Crystal record: Sn3SiC4 (P-6m2)

Sn3SiC4 was built from Ge3SiC4 (P-6m2; itself made from C by substitution) by replacing Ge by Sn.

How was it computed?
We optimised the atoms and lattice with plane-wave r2SCAN+rVV10 in VASP, keeping the symmetry.

Computing times, on virtual CPUs of a shared Intel Xeon server
Method | k-points | One run
r2SCAN+rVV10 (VASP) | 14×14×3 | not given
SCAN (GPAW) | 14×14×3 | 4.4 min on 6 CPUs
mBEEF (VASP) | 14×14×3 | not given
HSE06 (VASP) | 14×14×4 | not given
One run is the wall time to compute the 8-atom cell from scratch, at fixed geometry with those k-points, plus any analysis of its bands, orbitals and charges, which differs between methods. HSE06 (VASP) takes its exact exchange from every second k-point along each axis.

An atom moved by 0.9 Å as the cell relaxed, so its bonds may not be those that it was built with. The cell's proportions changed by 29% as it relaxed. A machine-learned potential finds that this structure, once disturbed, distorts and gains at least 249 meV per atom. The formation energy's elemental references include diamond-cubic C.

Where are the atoms?
The crystal is hexagonal (P-6m2). Its primitive cell in POSCAR format:
Sn3SiC4
1.0
3.5107 0 0
-1.7554 3.0404 0
0 0 11.7485
C Si Sn
4 1 3
Direct
0 0 0.3285
0.3333 0.6667 0
0 0 0.6715
0.3333 0.6667 0.5
0 0 0.5
0 0 0
0.6667 0.3333 0.2664
0.6667 0.3333 0.7336

Si has 5 C at 2.02 to 2.03 Å; Sn has 3 C at 2.03 to 2.15 Å.

What does the calculation predict?
Property | r2SCAN+rVV10
Formation energy (eV/atom) | 1.124
Volume per atom (Å³) | 15.68

It has no band gap in r2SCAN+rVV10. It has none in HSE06 either.

What is known of its stability?
In r2SCAN+rVV10 it is unstable against its elements.